Relaxed structures: KCo2SbAs

A uniaxial stress strained KCo2SbAs along [001]. Positive strain is tensile. Indices refer to the conventional cell of the ordered crystal (I4mm). The atoms and the rest of the lattice relaxed, so that the only stress is the imposed one.

KCo2SbAs (I4mm), -0.75% uniaxial strain along [001], relaxed in PBEsol (GPAW):
{"group": "I4mm", "cell": {"a": 3.797, "c": 14.168}, "sites": [["As", "2a", 0, 0, 0.652], ["Co", "4b", 0, 0.5, 0.2406], ["K", "2a", 0, 0, 0.0149], ["Sb", "2a", 0, 0, 0.3519]]}

KCo2SbAs (I4mm), -1.5% uniaxial strain along [001], relaxed in PBEsol (GPAW):
{"group": "I4mm", "cell": {"a": 3.803, "c": 14.061}, "sites": [["As", "2a", 0, 0, 0.6516], ["Co", "4b", 0, 0.5, 0.2406], ["K", "2a", 0, 0, 0.0147], ["Sb", "2a", 0, 0, 0.3525]]}

KCo2SbAs (I4mm), -2.25% uniaxial strain along [001], relaxed in PBEsol (GPAW):
{"group": "I4mm", "cell": {"a": 3.81, "c": 13.954}, "sites": [["As", "2a", 0, 0, 0.6513], ["Co", "4b", 0, 0.5, 0.2406], ["K", "2a", 0, 0, 0.0144], ["Sb", "2a", 0, 0, 0.353]]}

KCo2SbAs (I4mm), -2.25% uniaxial strain along [001], other dimensions held, relaxed in PBEsol (GPAW):
{"group": "I4mm", "cell": {"a": 3.791, "c": 13.954}, "sites": [["As", "2a", 0, 0, 0.6507], ["Co", "4b", 0, 0.5, 0.2407], ["K", "2a", 0, 0, 0.0144], ["Sb", "2a", 0, 0, 0.3535]]}
